Relaxed structures: Li2IrSi3

One point defect at a time was put into Li2IrSi3: Si-on-Li antisite; N interstitial. The perfect cell has 36 atoms. Its lattice was held, and the atoms relaxed.

Li2IrSi3 (P63/mmc), relaxed in r2SCAN+rVV10:
{"group": "P6_3/mmc", "cell": {"a": 4.974, "c": 7.857}, "sites": [["Ir", "2a", 0, 0, 0], ["Li", "4f", "1/3", "2/3", 0.5583], ["Si", "6h", 0.1712, 0.3424, 0.25]]}

A neutral Si-on-Li antisite in Li2IrSi3 (P63/mmc), 36-atom cell, relaxed in r2SCAN:
{"group": "R3", "cell": {"a": 8.632, "c": 23.607}, "sites": [["Ir", "9b", 0.0019, 0.6678, 0.5], ["Ir", "9b", 0.0342, 0.6667, 0.6657], ["Li", "3a", 0, 0, 0.1901], ["Li", "3a", 0, 0, 0.3124], ["Li", "3a", 0, 0, 0.5194], ["Li", "3a", 0, 0, 0.6455], ["Li", "3a", 0, 0, 0.8526], ["Li", "9b", 0.0001, 0.3418, 0.0196], ["Li", "9b", 0.0062, 0.3338, 0.4784], ["Si", "3a", 0, 0, 0.9948], ["Si", "9b", 0.0002, 0.8392, 0.0881], ["Si", "9b", 0.0059, 0.4924, 0.248], ["Si", "9b", 0.0059, 0.8415, 0.7482], ["Si", "9b", 0.1588, 0.3373, 0.9143], ["Si", "9b", 0.1641, 0.1582, 0.4148], ["Si", "9b", 0.1658, 0.8315, 0.2513]]}

A neutral Si-on-Li antisite in Li2IrSi3 (P63/mmc), 36-atom cell, relaxed in PBEsol:
{"group": "R3", "cell": {"a": 8.621, "c": 23.548}, "sites": [["Ir", "9b", 0, 0.6655, 0.1666], ["Ir", "9b", 0.0001, 0.6986, 0.334], ["Li", "3a", 0, 0, 0.0207], ["Li", "3a", 0, 0, 0.1431], ["Li", "3a", 0, 0, 0.4797], ["Li", "3a", 0, 0, 0.6876], ["Li", "3a", 0, 0, 0.8135], ["Li", "9b", 0, 0.3398, 0.3131], ["Li", "9b", 0.0051, 0.3334, 0.5217], ["Si", "3a", 0, 0, 0.3457], ["Si", "9b", 0.0007, 0.5008, 0.4149], ["Si", "9b", 0.0035, 0.4925, 0.7522], ["Si", "9b", 0.0056, 0.8415, 0.9182], ["Si", "9b", 0.1596, 0.339, 0.4186], ["Si", "9b", 0.1606, 0.1604, 0.2458], ["Si", "9b", 0.1644, 0.1586, 0.5847]]}

A neutral Si-on-Li antisite in Li2IrSi3 (P63/mmc), 36-atom cell, relaxed in r2SCAN+rVV10:
{"group": "R3", "cell": {"a": 8.615, "c": 23.572}, "sites": [["Ir", "9b", 0, 0.7004, 0.3343], ["Ir", "9b", 0.0006, 0.6654, 0.1666], ["Li", "3a", 0, 0, 0.0209], ["Li", "3a", 0, 0, 0.1433], ["Li", "3a", 0, 0, 0.4806], ["Li", "3a", 0, 0, 0.6878], ["Li", "3a", 0, 0, 0.8139], ["Li", "9b", 0.0003, 0.3393, 0.1883], ["Li", "9b", 0.0084, 0.3334, 0.647], ["Si", "3a", 0, 0, 0.3393], ["Si", "9b", 0.0009, 0.5016, 0.4153], ["Si", "9b", 0.004, 0.4922, 0.7524], ["Si", "9b", 0.0059, 0.8418, 0.9185], ["Si", "9b", 0.1591, 0.3392, 0.4187], ["Si", "9b", 0.161, 0.1607, 0.2453], ["Si", "9b", 0.1644, 0.1585, 0.5851]]}

A neutral N interstitial in Li2IrSi3 (P63/mmc), 36-atom cell, relaxed in r2SCAN:
37
Lattice="-7.4755 4.316 0 -7.4755 -4.316 0 4.9837 0 7.8689" pbc="T T T"
Ir -5.009 -0.109 0
Ir -9.892 0.077 0.004
Li -2.478 -1.427 0.448
Li -4.949 2.867 0.436
Li -7.469 -1.456 0.46
Si -9.939 -1.475 1.928
Si -3.68 0.736 1.891
Si -7.461 2.817 1.922
Si -6.181 -3.595 1.991
Si -4.964 -1.489 2.028
Si -11.229 0.735 1.967
Si -8.657 0.745 1.998
Si -6.235 0.727 1.96
Si -1.263 0.731 1.952
Li -7.445 -1.456 3.483
Li -2.491 -1.449 3.471
Li -4.961 2.888 3.46
Ir -0.025 -0.096 3.916
Ir -9.962 -0.008 3.924
Ir -4.898 0.084 3.919
Li -2.474 1.451 4.348
Li -4.933 -2.9 4.44
Li -7.461 1.426 4.36
Si -2.467 -2.861 5.889
N -6.067 -2.248 5.896
Si 1.25 -0.862 5.893
Si -1.261 -0.821 5.892
Si -8.662 -0.748 5.894
Si -6.221 -0.559 5.883
Si -3.607 -0.643 5.896
Si -0.132 1.359 5.905
Si -4.899 1.51 5.897
Si -3.734 3.573 5.899
Li -4.934 -2.903 7.35
Li -7.472 1.424 7.44
Li -2.469 1.44 7.428
Ir -9.954 0.006 7.865

A neutral N interstitial in Li2IrSi3 (P63/mmc), 36-atom cell, relaxed in PBEsol:
37
Lattice="-7.4663 4.3107 0 -7.4663 -4.3107 0 4.9775 0 7.8493" pbc="T T T"
Ir -5.002 -0.105 0.001
Ir -9.882 0.074 0.004
Li -4.942 2.863 0.438
Li -7.458 -1.453 0.467
Li -2.476 -1.428 0.455
Si -9.928 -1.475 1.926
Si -3.674 0.735 1.889
Si -7.45 2.812 1.918
Si -6.171 -3.59 1.984
Si -4.958 -1.489 2.02
Si -11.215 0.734 1.959
Si -8.645 0.742 1.992
Si -6.228 0.727 1.955
Si -1.261 0.732 1.951
Li -4.956 2.882 3.442
Li -7.434 -1.455 3.472
Li -2.485 -1.445 3.454
Ir -0.023 -0.093 3.906
Ir -9.95 -0.008 3.914
Ir -4.894 0.081 3.909
Li -2.475 1.447 4.347
Li -4.92 -2.901 4.421
Li -7.452 1.429 4.358
Si -2.465 -2.855 5.874
N -6.048 -2.25 5.879
Si -1.258 -0.823 5.877
Si 1.256 -0.848 5.877
Si -8.651 -0.748 5.88
Si -3.611 -0.656 5.882
Si -6.226 -0.552 5.869
Si -0.142 1.365 5.89
Si -4.89 1.508 5.882
Si -3.734 3.57 5.885
Li -4.921 -2.903 7.337
Li -7.463 1.427 7.412
Li -2.471 1.435 7.401
Ir -9.941 0.007 7.845

A neutral N interstitial in Li2IrSi3 (P63/mmc), 36-atom cell, relaxed in r2SCAN+rVV10:
37
Lattice="-7.4612 4.3077 0 -7.4612 -4.3077 0 4.9741 0 7.8572" pbc="T T T"
Ir -4.999 -0.107 0.001
Ir -9.874 0.075 0.004
Li -2.473 -1.425 0.449
Li -4.939 2.861 0.436
Li -7.455 -1.453 0.461
Si -9.921 -1.473 1.927
Si -3.672 0.734 1.889
Si -7.446 2.811 1.919
Si -6.168 -3.588 1.987
Si -4.955 -1.487 2.025
Si -11.208 0.734 1.963
Si -8.64 0.743 1.995
Si -6.224 0.726 1.957
Si -1.261 0.731 1.95
Li -7.43 -1.453 3.478
Li -2.485 -1.446 3.464
Li -4.952 2.882 3.453
Ir -0.024 -0.094 3.91
Ir -9.943 -0.007 3.918
Ir -4.89 0.082 3.913
Li -2.47 1.448 4.344
Li -4.922 -2.895 4.428
Li -7.447 1.424 4.356
Si -2.464 -2.854 5.88
N -6.05 -2.247 5.886
Si 1.249 -0.859 5.884
Si -1.257 -0.82 5.883
Si -8.646 -0.747 5.885
Si -6.213 -0.558 5.874
Si -3.601 -0.644 5.887
Si -0.133 1.359 5.896
Si -4.89 1.507 5.888
Si -3.73 3.567 5.891
Li -4.923 -2.898 7.343
Li -7.458 1.422 7.427
Li -2.465 1.437 7.415
Ir -9.935 0.007 7.853
